Relaxed structures: In4PAsSb2

In In4PAsSb2, a fraction x of the In atoms was replaced by Al. Every composition used one cell of 16 atoms with 8 of these sites, and the atoms and the lattice relaxed.

In4PAsSb2 (Pm), relaxed in PBEsol (VASP):
{"group": "Pm", "cell": {"a": 7.251, "b": 4.404, "c": 7.643, "beta": 90.05}, "sites": [["As", "1b", 0.139, 0.5, 0.1594], ["In", "1a", 0.0274, 0, 0.3204], ["In", "1a", 0.5268, 0, 0.6867], ["In", "1b", 0.5042, 0.5, 0.1473], ["In", "1b", 0.9894, 0.5, 0.8454], ["P", "1b", 0.6357, 0.5, 0.8365], ["Sb", "1a", 0.1381, 0, 0.6719], ["Sb", "1a", 0.6394, 0, 0.3325]]}

Al4PAsSb2 (Pm), relaxed in PBEsol (VASP):
{"group": "Pm", "cell": {"a": 6.804, "b": 4.135, "c": 7.172, "beta": 90.02}, "sites": [["Al", "1a", 0.0292, 0, 0.317], ["Al", "1a", 0.5293, 0, 0.6905], ["Al", "1b", 0.5025, 0.5, 0.145], ["Al", "1b", 0.9873, 0.5, 0.8473], ["As", "1b", 0.1389, 0.5, 0.1583], ["P", "1b", 0.6357, 0.5, 0.8376], ["Sb", "1a", 0.138, 0, 0.6714], ["Sb", "1a", 0.639, 0, 0.3327]]}
